Relaxed structures: LaNbO4

The amount of Hf in LaNbO4 was varied, by putting it in place of one Nb atom in cells of 48 and 24 atoms. In each cell the atoms and the lattice relaxed.

Hf substituting for Nb in LaNbO4 (I41/a), 12.5% Hf, spin-polarized, relaxed in r2SCAN:
{"group": "I-4", "cell": {"a": 7.663, "c": 23.166}, "sites": [["Hf", "2b", 0, 0, 0.5], ["La", "4e", 0, 0, 0.2494], ["La", "4f", 0, 0.5, 0.0018], ["La", "8g", 0.2492, 0.75, 0.3753], ["Nb", "2a", 0, 0, 0], ["Nb", "2c", 0, 0.5, 0.25], ["Nb", "2d", 0, 0.5, 0.75], ["Nb", "8g", 0.2473, 0.2493, 0.3756], ["O", "8g", 0.0369, 0.7862, 0.4538], ["O", "8g", 0.0401, 0.7974, 0.9571], ["O", "8g", 0.0409, 0.298, 0.2069], ["O", "8g", 0.0414, 0.2978, 0.7071], ["O", "8g", 0.0463, 0.7143, 0.0822], ["O", "8g", 0.047, 0.7148, 0.5805], ["O", "8g", 0.0482, 0.21, 0.3311], ["O", "8g", 0.0508, 0.212, 0.8324]]}

Hf substituting for Nb in LaNbO4 (I41/a), 12.5% Hf, spin-polarized, relaxed in PBEsol:
{"group": "I-4", "cell": {"a": 7.61, "c": 22.893}, "sites": [["Hf", "2b", 0, 0, 0.5], ["La", "4e", 0, 0, 0.2491], ["La", "4f", 0, 0.5, 0.0019], ["La", "8g", 0.2494, 0.7503, 0.3754], ["Nb", "2a", 0, 0, 0], ["Nb", "2c", 0, 0.5, 0.25], ["Nb", "2d", 0, 0.5, 0.75], ["Nb", "8g", 0.2462, 0.2492, 0.3764], ["O", "8g", 0.0323, 0.7847, 0.4527], ["O", "8g", 0.0374, 0.7955, 0.9566], ["O", "8g", 0.0402, 0.2965, 0.2064], ["O", "8g", 0.0409, 0.2961, 0.7067], ["O", "8g", 0.0432, 0.717, 0.0815], ["O", "8g", 0.0444, 0.7168, 0.5795], ["O", "8g", 0.0472, 0.2118, 0.3304], ["O", "8g", 0.0508, 0.214, 0.8323]]}

Hf substituting for Nb in LaNbO4 (I41/a), 12.5% Hf, spin-polarized, relaxed in HSE06:
{"group": "I-4", "cell": {"a": 7.647, "c": 23.207}, "sites": [["Hf", "2b", 0, 0, 0.5], ["La", "4e", 0, 0, 0.2494], ["La", "4f", 0, 0.5, 0.0014], ["La", "8g", 0.2492, 0.2507, 0.125], ["Nb", "2a", 0, 0, 0], ["Nb", "2c", 0, 0.5, 0.25], ["Nb", "2d", 0, 0.5, 0.75], ["Nb", "8g", 0.2474, 0.2489, 0.3753], ["O", "8g", 0.0396, 0.7864, 0.454], ["O", "8g", 0.0424, 0.299, 0.2074], ["O", "8g", 0.0427, 0.2988, 0.7075], ["O", "8g", 0.0432, 0.7986, 0.9577], ["O", "8g", 0.0478, 0.7133, 0.5811], ["O", "8g", 0.0485, 0.7113, 0.0827], ["O", "8g", 0.0489, 0.2079, 0.3315], ["O", "8g", 0.0514, 0.2098, 0.8328]]}

Hf substituting for Nb in LaNbO4 (I41/a), 25% Hf, spin-polarized, relaxed in r2SCAN (doubtful: two programs disagree under PBEsol):
24
Lattice="2.7181 2.7164 -5.7684 -2.7181 -2.7164 -5.7684 -5.4315 5.4282 0" pbc="T T T"
O -1.357 0.964 -9.737
O -4.033 4.546 -9.627
La -5.433 2.713 -8.619
Nb -2.715 5.429 -8.64
O -1.762 -1.374 -7.606
O -3.672 1.371 -7.606
O -1.83 4.116 -7.647
O -3.6 6.743 -7.647
O -0.93 1.277 -6.82
O -4.534 4.159 -6.741
Nb -5.405 -0.019 -5.763
Nb -0.029 0.016 -5.763
La -8.137 2.717 -5.768
La -2.728 2.709 -5.768
O -1.291 -0.917 -4.758
O -4.143 0.914 -4.758
O -1.266 4.513 -4.753
O -4.163 6.345 -4.753
O -1.358 1.75 -3.968
O -4.114 3.596 -3.859
La -2.717 -0.001 -2.918
Hf 0.001 2.715 -2.9
O -1.786 1.437 -1.052
O -3.613 3.984 -0.972

Hf substituting for Nb in LaNbO4 (I41/a), 25% Hf, spin-polarized, relaxed in PBEsol (doubtful: two programs disagree under PBEsol):
24
Lattice="2.6999 2.699 -5.6908 -2.6999 -2.699 -5.6908 -5.3904 5.3887 0" pbc="T T T"
O -1.357 0.987 -9.631
O -4.006 4.493 -9.505
La -5.393 2.692 -8.496
Nb -2.693 5.391 -8.522
O -1.724 -1.359 -7.489
O -3.671 1.354 -7.489
O -1.794 4.086 -7.53
O -3.592 6.696 -7.53
O -0.95 1.263 -6.753
O -4.476 4.138 -6.656
Nb -5.357 -0.025 -5.682
Nb -0.038 0.021 -5.682
La -8.078 2.692 -5.692
La -2.708 2.692 -5.692
O -1.278 -0.943 -4.678
O -4.117 0.938 -4.678
O -1.249 4.46 -4.671
O -4.137 6.322 -4.671
O -1.338 1.707 -3.941
O -4.08 3.59 -3.814
La -2.698 -0.002 -2.886
Hf 0.002 2.697 -2.866
O -1.745 1.431 -1.062
O -3.609 3.945 -0.965

Hf substituting for Nb in LaNbO4 (I41/a), 25% Hf, spin-polarized, relaxed in HSE06 (doubtful: this method may have relaxed the cell to another structure than the given one):
24
Lattice="2.4413 2.6605 -5.765 -2.4413 -2.6605 -5.765 -5.4604 5.8988 0" pbc="T T T"
La -5.447 5.86 -11.478
O -1.435 0.853 -9.623
O -4.061 5.007 -9.533
Nb -2.875 5.754 -8.333
Hf -2.586 0.144 -8.124
O -1.714 4.378 -7.613
O -4.035 7.131 -7.613
O -1.336 -1.309 -7.473
O -3.835 1.598 -7.473
O -1.161 1.334 -6.895
O -4.254 4.568 -6.822
Nb -5.461 5.865 -6.085
La -2.744 2.988 -5.713
O -1.194 -0.741 -4.862
O -3.977 1.03 -4.862
O -1.465 4.886 -4.896
O -4.284 6.623 -4.896
O -1.295 2.096 -3.858
O -4.129 3.841 -3.768
La -2.586 0.144 -3.007
La -2.875 5.754 -2.924
O -1.57 1.615 -1.13
O -3.936 4.28 -1.057
Nb -2.729 2.983 -0.32
